Relaxed structures: MoTe2

A uniaxial stress strained MoTe2 along [11-20]. Positive strain is tensile. The atoms and the rest of the lattice relaxed, so that the only stress is the imposed one.

MoTe2 (P63/mmc), relaxed in vdW-DF-cx (SIESTA):
{"group": "P6_3/mmc", "cell": {"a": 3.545, "c": 14.036}, "sites": [["Mo", "2c", "1/3", "2/3", 0.25], ["Te", "4f", "1/3", "2/3", 0.6197]]}

MoTe2 (P63/mmc), -2% uniaxial strain along [11-20], relaxed in r2SCAN+rVV10 (VASP):
{"group": "Cmcm", "cell": {"a": 3.475, "b": 6.17, "c": 14.26}, "sites": [["Mo", "4c", 0, 0.333, 0.25], ["Te", "8f", 0, 0.3354, 0.6233]]}

MoTe2 (P63/mmc), -2% uniaxial strain along [11-20], relaxed in rev-vdW-DF2 (VASP):
{"group": "Cmcm", "cell": {"a": 3.463, "b": 6.149, "c": 14.12}, "sites": [["Mo", "4c", 0, 0.3331, 0.25], ["Te", "8f", 0, 0.3355, 0.6207]]}

MoTe2 (P63/mmc), -2% uniaxial strain along [11-20], relaxed in vdW-DF-cx (SIESTA):
{"group": "Cmcm", "cell": {"a": 3.474, "b": 6.171, "c": 14.089}, "sites": [["Mo", "4c", 0, 0.3335, 0.25], ["Te", "8f", 0, 0.3354, 0.6195]]}

MoTe2 (P63/mmc), -1% uniaxial strain along [11-20], relaxed in rev-vdW-DF2 (VASP):
{"group": "Cmcm", "cell": {"a": 3.499, "b": 6.135, "c": 14.091}, "sites": [["Mo", "4c", 0, 0.3333, 0.25], ["Te", "8f", 0, 0.3343, 0.6208]]}

MoTe2 (P63/mmc), -1% uniaxial strain along [11-20], relaxed in vdW-DF-cx (SIESTA):
{"group": "Cmcm", "cell": {"a": 3.509, "b": 6.156, "c": 14.063}, "sites": [["Mo", "4c", 0, 0.3331, 0.25], ["Te", "8f", 0, 0.3347, 0.6196]]}

MoTe2 (P63/mmc), +1% uniaxial strain along [11-20], relaxed in rev-vdW-DF2 (VASP):
{"group": "Cmcm", "cell": {"a": 3.569, "b": 6.107, "c": 14.036}, "sites": [["Mo", "4c", 0, 0.3333, 0.75], ["Te", "8f", 0, 0.3323, 0.121]]}

MoTe2 (P63/mmc), +1% uniaxial strain along [11-20], relaxed in vdW-DF-cx (SIESTA):
{"group": "Cmcm", "cell": {"a": 3.58, "b": 6.124, "c": 14.006}, "sites": [["Mo", "4c", 0, 0.3336, 0.75], ["Te", "8f", 0, 0.3319, 0.1198]]}

MoTe2 (P63/mmc), +2% uniaxial strain along [11-20], relaxed in rev-vdW-DF2 (VASP):
{"group": "Cmcm", "cell": {"a": 3.605, "b": 6.091, "c": 14.005}, "sites": [["Mo", "4c", 0, 0.3336, 0.75], ["Te", "8f", 0, 0.331, 0.1211]]}

MoTe2 (P63/mmc), +2% uniaxial strain along [11-20], relaxed in vdW-DF-cx (SIESTA):
{"group": "Cmcm", "cell": {"a": 3.616, "b": 6.108, "c": 13.976}, "sites": [["Mo", "4c", 0, 0.3339, 0.75], ["Te", "8f", 0, 0.3305, 0.1199]]}

MoTe2 (P63/mmc), +2% uniaxial strain along [11-20], other dimensions held, relaxed in rev-vdW-DF2 (VASP):
{"group": "Cmcm", "cell": {"a": 3.605, "b": 6.121, "c": 14.065}, "sites": [["Mo", "4c", 0, 0.3338, 0.75], ["Te", "8f", 0, 0.3313, 0.1218]]}

MoTe2 (P63/mmc), +2% uniaxial strain along [11-20], other dimensions held, relaxed in vdW-DF-cx (SIESTA):
{"group": "Cmcm", "cell": {"a": 3.616, "b": 6.14, "c": 14.033}, "sites": [["Mo", "4c", 0, 0.3343, 0.75], ["Te", "8f", 0, 0.3306, 0.1205]]}
